NaAgH2O2 (P-4m2)

This crystal was modelled from NaLiH2O2 (C2; itself made from LiOH by substitution) by replacing Li by Ag.

Structure relaxed by PBE+D3(BJ) in the program Quantum ESPRESSO. Also run on that structure: r2SCAN (VASP).

Computing times, on virtual CPUs of a shared server
Method | k-points | One run
PBE+D3(BJ) (Quantum ESPRESSO) | 9×9×12 | 2.1 min on 1 CPU
r2SCAN (VASP) | 9×9×12 | not given
One run is the wall time to compute the 6-atom cell from scratch, at fixed geometry with those k-points, plus any analysis of its bands, orbitals and charges, which differs between methods.

A machine-learned potential finds that this structure, once disturbed, distorts and gains at least 21 meV per atom.

The crystal is tetragonal (P-4m2). Its primitive cell in POSCAR format:
NaAgH2O2
1.0
3.2359 -3.2359 -0.0095
3.2359 3.2359 -0.0095
0.0089 0 3.0408
H Ag O Na
2 1 2 1
Direct
0.0537 0.4463 0.9599
0.5537 0.9463 0.0401
0.5537 0.4463 0.5
0.0537 0.4463 0.284
0.5537 0.9463 0.716
0.0537 0.9463 0.5

Na has 4 O at 2.38 Å; Ag has 4 O at 2.38 Å.

Property | PBE+D3(BJ) | r2SCAN
Band gap (eV) | 0.00 | 0.20
Formation energy (eV/atom) | −0.906 | n/a
Volume per atom (Å³) | 10.61 | n/a

It has no band gap in PBE+D3(BJ).